Relaxed structures: CeAsS

The amount of Se in CeAsS was varied, by putting it in place of one S atom in cells of 24 and 12 atoms. In each cell the atoms and the lattice relaxed.

CeAsS (P4/nmm), spin-polarized, relaxed in revPBE (VASP):
{"group": "P4/nmm", "origin": 2, "cell": {"a": 3.968, "c": 8.543}, "sites": [["As", "2a", 0.25, 0.75, 0], ["Ce", "2c", 0.25, 0.25, 0.7122], ["S", "2c", 0.25, 0.25, 0.3673]]}

CeAsS (P4/nmm), spin-polarized, relaxed in r2SCAN (VASP):
{"group": "P4/nmm", "origin": 2, "cell": {"a": 3.945, "c": 8.484}, "sites": [["As", "2a", 0.25, 0.75, 0], ["Ce", "2c", 0.25, 0.25, 0.7132], ["S", "2c", 0.25, 0.25, 0.3683]]}

Se substituting for S in CeAsS (P4/nmm), 25% Se, spin-polarized, relaxed in PBE (GPAW):
12
Lattice="-3.9771 3.9771 0 -3.9771 -3.9771 0 3.9771 0 8.5046" pbc="T T T"
As -1.989 -1.922 0.002
As -3.911 0 0.002
As -0.066 0 0.002
As -1.989 1.922 0.002
Ce -5.966 0 2.354
Ce -1.989 0 2.491
S -3.977 -1.989 3.117
S -3.977 1.989 3.117
Se 1.989 0 5.34
S -1.989 0 5.42
Ce 0 -1.989 6.087
Ce 0 1.989 6.087

Se substituting for S in CeAsS (P4/nmm), 25% Se, spin-polarized, relaxed in revPBE (VASP):
12
Lattice="-4.011 4.011 0 -4.011 -4.011 0 4.011 0 8.6093" pbc="T T T"
As -2.005 -1.884 0.005
As -3.889 0 0.005
As -0.122 0 0.005
As -2.005 1.884 0.005
Ce -6.016 0 2.368
Ce -2.005 0 2.548
S -4.011 -2.005 3.156
S -4.011 2.005 3.156
Se 2.005 0 5.381
S -2.005 0 5.497
Ce 0 -2.005 6.157
Ce 0 2.005 6.157
